Relaxed structures: CdHgZn4S6

One point defect at a time was put into CdHgZn4S6: S vacancy (site 1 of 6); Zn vacancy (site 3 of 4); H interstitial. The perfect cell has 36 atoms. Its lattice was held, and the atoms relaxed.

CdHgZn4S6 (P3m1), relaxed in r2SCAN (VASP):
{"group": "P3m1", "cell": {"a": 3.908, "c": 19.519}, "sites": [["Cd", "1c", "2/3", "1/3", 0.6694], ["Hg", "1a", 0, 0, 0.1717], ["S", "1a", 0, 0, 0.301], ["S", "1a", 0, 0, 0.615], ["S", "1a", 0, 0, 0.9566], ["S", "1c", "2/3", "1/3", 0.1132], ["S", "1c", "2/3", "1/3", 0.4584], ["S", "1c", "2/3", "1/3", 0.7989], ["Zn", "1a", 0, 0, 0.4961], ["Zn", "1a", 0, 0, 0.8371], ["Zn", "1c", "2/3", "1/3", 0.3388], ["Zn", "1c", "2/3", "1/3", 0.9941]]}

CdHgZn4S6 (P3m1), relaxed in PBEsol (GPAW):
{"group": "P3m1", "cell": {"a": 3.882, "c": 19.362}, "sites": [["Cd", "1c", "2/3", "1/3", 0.6693], ["Hg", "1a", 0, 0, 0.1716], ["S", "1a", 0, 0, 0.301], ["S", "1a", 0, 0, 0.6156], ["S", "1a", 0, 0, 0.9565], ["S", "1c", "2/3", "1/3", 0.1133], ["S", "1c", "2/3", "1/3", 0.4586], ["S", "1c", "2/3", "1/3", 0.7985], ["Zn", "1a", 0, 0, 0.4963], ["Zn", "1a", 0, 0, 0.8366], ["Zn", "1c", "2/3", "1/3", 0.3386], ["Zn", "1c", "2/3", "1/3", 0.994]]}

A neutral S vacancy (site 1 of 6) in CdHgZn4S6 (P3m1), 36-atom cell, relaxed in r2SCAN (VASP):
{"group": "P31m", "cell": {"a": 6.769, "c": 19.519}, "sites": [["Cd", "1a", 0, 0, 0.3304], ["Cd", "2b", "1/3", "2/3", 0.3309], ["Hg", "3c", 0, 0.7504, 0.8376], ["S", "1a", 0, 0, 0.1969], ["S", "1a", 0, 0, 0.5405], ["S", "2b", "1/3", "2/3", 0.1987], ["S", "2b", "1/3", "2/3", 0.544], ["S", "2b", "1/3", "2/3", 0.8765], ["S", "3c", 0, 0.6628, 0.0384], ["S", "3c", 0, 0.6666, 0.3845], ["S", "3c", 0, 0.6707, 0.7023], ["Zn", "1a", 0, 0, 0.0251], ["Zn", "1a", 0, 0, 0.6609], ["Zn", "2b", "1/3", "2/3", 0.6671], ["Zn", "2b", "1/3", "2/3", 0.9937], ["Zn", "3c", 0, 0.6628, 0.1604], ["Zn", "3c", 0, 0.6644, 0.5063]]}

A neutral S vacancy (site 1 of 6) in CdHgZn4S6 (P3m1), 36-atom cell, relaxed in PBEsol (GPAW):
{"group": "P31m", "cell": {"a": 6.723, "c": 19.362}, "sites": [["Cd", "1a", 0, 0, 0.3305], ["Cd", "2b", "1/3", "2/3", 0.3305], ["Hg", "3c", 0, 0.7496, 0.8382], ["S", "1a", 0, 0, 0.1978], ["S", "1a", 0, 0, 0.5405], ["S", "2b", "1/3", "2/3", 0.1989], ["S", "2b", "1/3", "2/3", 0.5443], ["S", "2b", "1/3", "2/3", 0.8758], ["S", "3c", 0, 0.6623, 0.0382], ["S", "3c", 0, 0.6663, 0.384], ["S", "3c", 0, 0.6711, 0.7031], ["Zn", "1a", 0, 0, 0.0221], ["Zn", "1a", 0, 0, 0.6612], ["Zn", "2b", "1/3", "2/3", 0.6676], ["Zn", "2b", "1/3", "2/3", 0.9937], ["Zn", "3c", 0, 0.664, 0.1606], ["Zn", "3c", 0, 0.6646, 0.5059]]}

A neutral Zn vacancy (site 3 of 4) in CdHgZn4S6 (P3m1), 36-atom cell, relaxed in r2SCAN (VASP):
{"group": "P31m", "cell": {"a": 6.769, "c": 19.519}, "sites": [["Cd", "3c", 0, 0.3147, 0.3333], ["Hg", "1a", 0, 0, 0.8229], ["Hg", "2b", "1/3", "2/3", 0.8272], ["S", "1a", 0, 0, 0.0435], ["S", "1a", 0, 0, 0.3976], ["S", "1a", 0, 0, 0.696], ["S", "2b", "1/3", "2/3", 0.044], ["S", "2b", "1/3", "2/3", 0.3834], ["S", "2b", "1/3", "2/3", 0.6995], ["S", "3c", 0, 0.3304, 0.8867], ["S", "3c", 0, 0.3325, 0.2022], ["S", "3c", 0, 0.3447, 0.5402], ["Zn", "1a", 0, 0, 0.1636], ["Zn", "2b", "1/3", "2/3", 0.1649], ["Zn", "2b", "1/3", "2/3", 0.5036], ["Zn", "3c", 0, 0.3334, 0.0067], ["Zn", "3c", 0, 0.3372, 0.6566]]}

A neutral Zn vacancy (site 3 of 4) in CdHgZn4S6 (P3m1), 36-atom cell, relaxed in PBEsol (GPAW):
{"group": "P31m", "cell": {"a": 6.723, "c": 19.362}, "sites": [["Cd", "3c", 0, 0.313, 0.334], ["Hg", "1a", 0, 0, 0.8237], ["Hg", "2b", "1/3", "2/3", 0.8265], ["S", "1a", 0, 0, 0.0437], ["S", "1a", 0, 0, 0.3996], ["S", "1a", 0, 0, 0.6961], ["S", "2b", "1/3", "2/3", 0.0445], ["S", "2b", "1/3", "2/3", 0.3827], ["S", "2b", "1/3", "2/3", 0.6984], ["S", "3c", 0, 0.3314, 0.8865], ["S", "3c", 0, 0.332, 0.2033], ["S", "3c", 0, 0.3398, 0.5387], ["Zn", "1a", 0, 0, 0.1642], ["Zn", "2b", "1/3", "2/3", 0.1659], ["Zn", "2b", "1/3", "2/3", 0.5035], ["Zn", "3c", 0, 0.3337, 0.0068], ["Zn", "3c", 0, 0.336, 0.6559]]}

A neutral H interstitial in CdHgZn4S6 (P3m1), 36-atom cell, spin-polarized, relaxed in r2SCAN (VASP):
37
Lattice="5.8623 3.3846 0 0 -6.7692 0 0 0 -19.5189" pbc="T T T"
S 2.007 1.091 -17.263
S 0.067 -2.321 -17.238
S 3.947 -2.321 -17.238
Hg 0.062 -0.052 -16.152
Hg 3.952 -0.052 -16.152
Hg 2.007 -3.449 -16.081
S 2.007 -3.423 -13.569
S 0.056 -0.035 -13.623
S 3.958 -0.035 -13.623
Zn 0.031 -2.28 -12.898
Zn 3.983 -2.28 -12.898
Zn 2.007 1.071 -12.886
S 0.032 -2.285 -10.565
S 3.982 -2.285 -10.565
S 2.007 1.054 -10.54
Zn 2.007 -3.461 -10.011
Zn 0.033 -0.046 -9.775
Zn 3.981 -0.046 -9.775
H 2.007 -1.633 -8.261
S 2.007 -2.917 -7.688
S 0.079 -6.681 -7.457
S 3.935 0.088 -7.457
Cd 2.007 -5.397 -6.367
Cd 4.05 -2.16 -6.325
Cd 5.826 1.225 -6.325
S 0.053 -2.331 -3.834
S 3.961 -2.331 -3.834
S 2.007 1.028 -3.802
Zn 2.007 -3.488 -3.111
Zn 0.058 -0.073 -3.074
Zn 3.956 -0.073 -3.074
S 2.007 -3.439 -0.78
S 0.044 -0.063 -0.752
S 3.97 -0.063 -0.752
Zn 2.007 1.073 -0.066
Zn 0.062 -2.318 -0.031
Zn 3.952 -2.318 -0.031

A neutral H interstitial in CdHgZn4S6 (P3m1), 36-atom cell, spin-polarized, relaxed in PBEsol (GPAW):
37
Lattice="5.8223 3.3615 0 0 -6.723 0 0 0 -19.3621" pbc="T T T"
S 0.06 -2.293 -17.108
S 3.926 -2.293 -17.108
S 1.993 1.089 -17.12
Hg 1.993 -3.408 -15.969
Hg 0.059 -0.045 -16.014
Hg 3.927 -0.045 -16.014
S 1.993 -3.405 -13.466
S 0.056 -0.042 -13.505
S 3.931 -0.042 -13.505
Zn 0.036 -2.275 -12.79
Zn 3.95 -2.275 -12.79
Zn 1.993 1.065 -12.78
S 0.032 -2.289 -10.465
S 3.955 -2.289 -10.465
S 1.993 1.033 -10.447
Zn 1.993 -3.45 -9.906
Zn 0.043 -0.064 -9.694
Zn 3.943 -0.064 -9.694
H 1.993 -1.608 -8.152
S 1.993 -2.936 -7.592
S 0.087 -6.659 -7.385
S 3.899 0.064 -7.385
Cd 1.993 -5.393 -6.329
Cd 4.028 -2.169 -6.278
Cd 5.781 1.193 -6.278
S 0.053 -2.295 -3.812
S 3.934 -2.295 -3.812
S 1.993 1.057 -3.805
Zn 1.993 -3.433 -3.09
Zn 0.059 -0.051 -3.072
Zn 3.927 -0.051 -3.072
S 1.993 -3.404 -0.775
S 0.048 -0.048 -0.76
S 3.938 -0.048 -0.76
Zn 1.993 1.079 -0.062
Zn 0.056 -2.289 -0.048
Zn 3.93 -2.289 -0.048
